Relaxed structures: Ag4Cu3Al

A uniaxial stress strained Ag4Cu3Al along [001]. Positive strain is tensile. The atoms and the rest of the lattice relaxed, so that the only stress is the imposed one.

Ag4Cu3Al (I4/mmm), +1.2% uniaxial strain along [001], relaxed in r2SCAN (VASP):
{"group": "I4/mmm", "cell": {"a": 3.938, "c": 15.295}, "sites": [["Ag", "8g", 0, 0.5, 0.1268], ["Al", "2b", 0, 0, 0.5], ["Cu", "2a", 0, 0, 0], ["Cu", "4e", 0, 0, 0.249]]}

Ag4Cu3Al (I4/mmm), +1.2% uniaxial strain along [001], relaxed in PBEsol (VASP):
{"group": "I4/mmm", "cell": {"a": 3.908, "c": 15.169}, "sites": [["Ag", "8g", 0, 0.5, 0.1268], ["Al", "2b", 0, 0, 0.5], ["Cu", "2a", 0, 0, 0], ["Cu", "4e", 0, 0, 0.2489]]}

Ag4Cu3Al (I4/mmm), +2.4% uniaxial strain along [001], relaxed in r2SCAN (VASP):
{"group": "I4/mmm", "cell": {"a": 3.918, "c": 15.476}, "sites": [["Ag", "8g", 0, 0.5, 0.1267], ["Al", "2b", 0, 0, 0.5], ["Cu", "2a", 0, 0, 0], ["Cu", "4e", 0, 0, 0.249]]}

Ag4Cu3Al (I4/mmm), +2.4% uniaxial strain along [001], relaxed in PBEsol (VASP):
{"group": "I4/mmm", "cell": {"a": 3.888, "c": 15.349}, "sites": [["Ag", "8g", 0, 0.5, 0.1268], ["Al", "2b", 0, 0, 0.5], ["Cu", "2a", 0, 0, 0], ["Cu", "4e", 0, 0, 0.2489]]}

Ag4Cu3Al (I4/mmm), +3.6% uniaxial strain along [001], relaxed in r2SCAN (VASP):
{"group": "I4/mmm", "cell": {"a": 3.9, "c": 15.657}, "sites": [["Ag", "8g", 0, 0.5, 0.1267], ["Al", "2b", 0, 0, 0.5], ["Cu", "2a", 0, 0, 0], ["Cu", "4e", 0, 0, 0.2493]]}

Ag4Cu3Al (I4/mmm), +3.6% uniaxial strain along [001], relaxed in PBEsol (VASP):
{"group": "I4/mmm", "cell": {"a": 3.871, "c": 15.529}, "sites": [["Ag", "8g", 0, 0.5, 0.1268], ["Al", "2b", 0, 0, 0.5], ["Cu", "2a", 0, 0, 0], ["Cu", "4e", 0, 0, 0.2489]]}

Ag4Cu3Al (I4/mmm), +3.6% uniaxial strain along [001], other dimensions held, relaxed in r2SCAN (VASP):
{"group": "I4/mmm", "cell": {"a": 3.956, "c": 15.657}, "sites": [["Ag", "8g", 0, 0.5, 0.1268], ["Al", "2b", 0, 0, 0.5], ["Cu", "2a", 0, 0, 0], ["Cu", "4e", 0, 0, 0.2491]]}

Ag4Cu3Al (I4/mmm), +3.6% uniaxial strain along [001], other dimensions held, relaxed in PBEsol (VASP):
{"group": "I4/mmm", "cell": {"a": 3.926, "c": 15.529}, "sites": [["Ag", "8g", 0, 0.5, 0.1269], ["Al", "2b", 0, 0, 0.5], ["Cu", "2a", 0, 0, 0], ["Cu", "4e", 0, 0, 0.2489]]}
